Computed properties of NiAgAl4 (P3m1)

This crystal was built from NiCuAl4 (P3m1; itself made from Al by substitution) by replacing Cu by Ag.

How was it computed?
VASP relaxed the cell in r2SCAN, with PBE PAW potentials (Al, Ni, Ag), a 500 eV cutoff, Gaussian smearing of 0.1 eV. A copy was also relaxed with the machine-learned potential PET-OMat-S.

Computing times, on virtual CPUs of a shared Intel Xeon server
Method | k-points | One run
r2SCAN (VASP) | 15×15×3 | not given
MS-B86bl (VASP) | 15×15×3 | not given
SCAN (GPAW) | 15×15×3 | 4.3 min on 6 CPUs
PET-OMat-S | n/a | under 1 s on 1 CPU
One run is the wall time to compute the 6-atom cell from scratch, at fixed geometry with those k-points, plus any analysis of its bands, orbitals and charges, which differs between methods.

The properties listed below are for a state with no moment on Ni. Optical values are for the mean permittivity over polarisations, from direct transitions, broadened by 0.1 eV or more, and lack excitons, local fields and phonons. They have a k-mesh of their own (24×24×6), which can leave them a few per cent off. Free electrons have Gaussian fillings of 0.2 eV here, and an assumed damping of 0.1 eV. In tests on known metals, the reflectance of orange or red light was typically 5 points off, but up to 30 in coloured ones such as copper and gold. In tests on known crystals, the index and extinction at 193 nm were typically 0.1 off, and at times 0.6.

Where are the atoms?
data_NiAgAl4
_symmetry_space_group_name_H-M 'P3m1'
_symmetry_Int_Tables_number 156
_cell_length_a 2.835
_cell_length_b 2.835
_cell_length_c 12.783
_cell_angle_alpha 90
_cell_angle_beta 90
_cell_angle_gamma 120
loop_
_atom_site_label
_atom_site_fract_x
_atom_site_fract_y
_atom_site_fract_z
Al1 0 0 0.9773
Al2 0.3333 0.6667 0.1555
Al3 0.6667 0.3333 0.3321
Al4 0.3333 0.6667 0.6907
Ni1 0.6667 0.3333 0.834
Ag1 0 0 0.5104

What is known of its stability?
At 0 K, PET-OMat-S finds no imaginary vibration in a supercell of 24 atoms.

What does the calculation predict?
Formation energy (eV/atom): r2SCAN gives −0.152, PET-OMat-S gives −0.157
Volume per atom (Å³): r2SCAN gives 14.83, PET-OMat-S gives 15.25
Reflectance at 589 nm (%): r2SCAN gives 71.0
Refractive index at 589 nm: r2SCAN gives 2.59
Extinction coefficient at 193 nm: r2SCAN gives 2.13
Bulk modulus (GPa): PET-OMat-S gives 98

It has no band gap in r2SCAN, and the states at the Fermi level are mainly Ni d and Al p.